Sn4S4Te3Se (P3m1)

Sn4S4Te3Se was built from SnSSe (P3m1; itself made from SnS2 by substitution) by replacing 75% of the Se by Te in an ordered pattern.

How was it computed?
The geometry is from PBE+D3(BJ) (Quantum ESPRESSO, 60 Ry cutoff) under symmetry constraints. Values from the machine-learned potential PET-MAD-S 1.6+D3(BJ) follow a separate relaxation.

Computing times, on virtual CPUs of a shared server
Method | k-points | One run
PBE+D3(BJ) (Quantum ESPRESSO) | 5×4×4 | 3.6 min on 8 CPUs
r2SCAN+D3(BJ) (VASP) | 5×4×4 | not given
PET-MAD-S 1.6+D3(BJ) | n/a | under 1 s on 1 CPU
One run is the wall time to compute the 12-atom cell from scratch, at fixed geometry with those k-points, plus any analysis of its bands, orbitals and charges, which differs between methods.

The formation energy's elemental references include the S8 molecule.

Where are the atoms?
The crystal is trigonal (P3m1). Its primitive cell in POSCAR format:
Sn4S4Te3Se
1.0
0 0 6.1016
7.6656 0 0
3.8328 6.6386 0
S Te Se Sn
4 3 1 4
Direct
0.7478 0 0
0.7404 0.0062 0.4969
0.7404 0.4969 0.0062
0.7404 0.4969 0.4969
0.2866 0.8297 0.3407
0.2866 0.8297 0.8297
0.2866 0.3407 0.8297
0.248 0.3333 0.3333
0.986 0.1684 0.1684
0.986 0.1684 0.6633
0.986 0.6633 0.1684
0.965 0.6667 0.6667

What does the calculation predict?
Property | Method and value
Formation energy (eV/atom) | PBE+D3(BJ) gives −0.291, PET-MAD-S 1.6+D3(BJ) gives −0.346
Volume per atom (Å³) | PBE+D3(BJ) gives 25.88, PET-MAD-S 1.6+D3(BJ) gives 26.87
Bulk modulus (GPa) | PET-MAD-S 1.6+D3(BJ) gives 31

It has no band gap in PBE+D3(BJ).

What is known of its stability?
At 0 K, PET-MAD-S 1.6+D3(BJ) finds no imaginary vibration in a supercell of 24 atoms.